Relaxed structures: ZnMn2SnO6

In ZnMn2SnO6, the spins of the Mn atoms were started parallel, alternating in sign from one plane of Mn to the next, or absent. The atoms, the lattice and the sizes of the moments relaxed in each state.

ZnMn2SnO6 (R3), spins ferromagnetic, relaxed in r2SCAN:
{"group": "R3", "cell": {"a": 5.158, "c": 14.02}, "sites": [["Mn", "3a", 0, 0, 0.2767], ["Mn", "3a", 0, 0, 0.7876], ["O", "9b", 0.0043, 0.2966, 0.8758], ["O", "9b", 0.007, 0.6348, 0.0499], ["Sn", "3a", 0, 0, 0.4824], ["Zn", "3a", 0, 0, 0.9994]]}

ZnMn2SnO6 (R3), spins ferromagnetic, relaxed in PBEsol:
{"group": "R3", "cell": {"a": 5.147, "c": 13.883}, "sites": [["Mn", "3a", 0, 0, 0.214], ["Mn", "3a", 0, 0, 0.7202], ["O", "9b", 0.0429, 0.3603, 0.7901], ["O", "9b", 0.0442, 0.6989, 0.2859], ["Sn", "3a", 0, 0, 0.5144], ["Zn", "3a", 0, 0, 0.0003]]}

ZnMn2SnO6 (R3), spins alternating (0001) planes, relaxed in r2SCAN:
{"group": "R3", "cell": {"a": 5.152, "c": 14.018}, "sites": [["Mn", "3a", 0, 0, 0.212], ["Mn", "3a", 0, 0, 0.729], ["O", "9b", 0.0036, 0.2907, 0.1241], ["O", "9b", 0.0331, 0.6993, 0.281], ["Sn", "3a", 0, 0, 0.5196], ["Zn", "3a", 0, 0, 0.0011]]}

ZnMn2SnO6 (R3), spins alternating (0001) planes, relaxed in PBEsol:
{"group": "R3", "cell": {"a": 5.131, "c": 13.842}, "sites": [["Mn", "3a", 0, 0, 0.2733], ["Mn", "3a", 0, 0, 0.7863], ["O", "9b", 0.0029, 0.6322, 0.0505], ["O", "9b", 0.0073, 0.2937, 0.8765], ["Sn", "3a", 0, 0, 0.4832], ["Zn", "3a", 0, 0, 0.9994]]}

ZnMn2SnO6 (R3), no spin, relaxed in r2SCAN:
{"group": "R3", "cell": {"a": 5.076, "c": 13.295}, "sites": [["Mn", "3a", 0, 0, 0.2126], ["Mn", "3a", 0, 0, 0.7169], ["O", "9b", 0.046, 0.3422, 0.7916], ["O", "9b", 0.0487, 0.7023, 0.2896], ["Sn", "3a", 0, 0, 0.5098], ["Zn", "3a", 0, 0, 0.9938]]}

ZnMn2SnO6 (R3), no spin, relaxed in PBEsol:
{"group": "R3", "cell": {"a": 5.093, "c": 13.033}, "sites": [["Mn", "3a", 0, 0, 0.2828], ["Mn", "3a", 0, 0, 0.7858], ["O", "9b", 0.0087, 0.3875, 0.5412], ["O", "9b", 0.0118, 0.6291, 0.0426], ["Sn", "3a", 0, 0, 0.4947], ["Zn", "3a", 0, 0, 0.0083]]}
